Relaxed structures: PbSO3

Films of PbSO3 with (010) faces were cut to different thicknesses. Each has the bulk's composition, and bare surfaces. The in-plane lattice was held at the bulk's, and all atoms relaxed.

PbSO3 (P21/m), relaxed in r2SCAN (VASP):
{"group": "P2_1/m", "cell": {"a": 4.506, "b": 5.341, "c": 6.352, "beta": 105.95}, "sites": [["O", "2e", 0.2638, 0.75, 0.8671], ["O", "4f", 0.198, 0.0244, 0.3251], ["Pb", "2e", 0.3553, 0.25, 0.7217], ["S", "2e", 0.0869, 0.25, 0.1733]]}

The (010) surface of PbSO3 (P21/m), 5.4 Å film, relaxed in r2SCAN (VASP):
10
Lattice="6.3524 0.0272 0 -1.2567 4.3271 0 0 0 18.1367" pbc="T T F"
O 2.973 3.781 6.687
S 3.953 4.042 7.762
Pb 0.897 2.79 7.893
O 5.16 1.227 8.099
O 1.85 0.885 9.063
O 3.245 3.469 9.074
O -0.065 3.128 10.038
Pb 4.199 1.565 10.243
S 1.143 0.313 10.375
O 2.122 0.573 11.45

The (010) surface of PbSO3 (P21/m), 5.4 Å film, relaxed in PBE (Quantum ESPRESSO):
10
Lattice="6.5266 -0.0077 0 -1.3151 4.3736 0 0 0 18.1367" pbc="T T F"
O 2.968 3.804 6.643
S 4.004 4.059 7.696
Pb 0.927 2.812 7.942
O 5.307 1.215 8.038
O 1.901 0.873 9.083
O 3.31 3.493 9.054
O -0.095 3.151 10.099
Pb 4.285 1.553 10.195
S 1.207 0.307 10.441
O 2.243 0.562 11.494

The (010) surface of PbSO3 (P21/m), 8.1 Å film, relaxed in r2SCAN (VASP):
15
Lattice="6.3524 0.0272 0 -1.2567 4.3271 0 0 0 20.8413" pbc="T T F"
O 2.87 3.93 6.629
S 3.975 4.016 7.651
Pb 1.107 2.815 7.917
O 5.359 1.14 8.077
O 3.274 3.35 8.921
O 1.863 0.717 9.202
S 1.049 0.239 10.421
Pb 4.275 1.481 10.421
O 0.056 3.047 10.421
O 1.863 0.717 11.64
O 3.274 3.35 11.921
O 5.359 1.14 12.765
Pb 1.107 2.815 12.924
S 3.975 4.016 13.19
O 2.87 3.93 14.212

The (010) surface of PbSO3 (P21/m), 8.1 Å film, relaxed in PBE (Quantum ESPRESSO):
15
Lattice="6.5266 -0.0077 0 -1.3151 4.3736 0 0 0 20.8413" pbc="T T F"
O 2.85 4.016 6.602
S 4.024 4.042 7.588
Pb 1.17 2.832 7.913
O 5.528 1.115 8.063
O 3.343 3.343 8.886
O 1.943 0.681 9.187
S 1.103 0.217 10.421
Pb 4.399 1.483 10.421
O 0.017 3.047 10.421
O 1.943 0.681 11.654
O 3.343 3.343 11.955
O 5.528 1.115 12.779
Pb 1.17 2.832 12.929
S 4.024 4.042 13.253
O 2.85 4.016 14.24

The (010) surface of PbSO3 (P21/m), 10.8 Å film, relaxed in r2SCAN (VASP):
20
Lattice="6.3524 0.0272 0 -1.2567 4.3271 0 0 0 23.546" pbc="T T F"
O 2.769 3.874 6.621
S 3.782 4.079 7.693
Pb 0.799 2.88 7.881
O 5.05 1.245 8.055
O 3.061 3.465 8.977
O 1.67 0.892 9.074
O -0.19 3.177 10.162
S 0.885 0.372 10.327
Pb 4.061 1.596 10.282
O 1.746 0.775 11.497
O 3.35 3.58 12.049
S 4.211 3.983 13.219
Pb 1.035 2.759 13.264
O 5.285 1.178 13.384
O 3.426 3.462 14.472
O 2.034 0.889 14.569
O 0.046 3.109 15.491
Pb 4.297 1.475 15.665
S 1.313 0.276 15.853
O 2.327 0.48 16.925

The (010) surface of PbSO3 (P21/m), 10.8 Å film, relaxed in PBE (Quantum ESPRESSO):
20
Lattice="6.5266 -0.0077 0 -1.3151 4.3736 0 0 0 23.546" pbc="T T F"
O 2.723 3.953 6.531
S 3.801 4.122 7.576
Pb 0.813 2.915 7.855
O 5.174 1.25 7.973
O 3.099 3.493 8.899
O 1.707 0.894 9.026
O -0.259 3.209 10.123
Pb 4.13 1.624 10.193
S 0.908 0.379 10.307
O 1.804 0.764 11.48
O 3.407 3.601 12.066
S 4.303 3.987 13.239
O 5.471 1.157 13.423
Pb 1.082 2.742 13.353
O 3.505 3.472 14.52
O 2.112 0.873 14.647
O 0.038 3.116 15.573
Pb 4.399 1.451 15.691
S 1.41 0.244 15.97
O 2.489 0.413 17.015
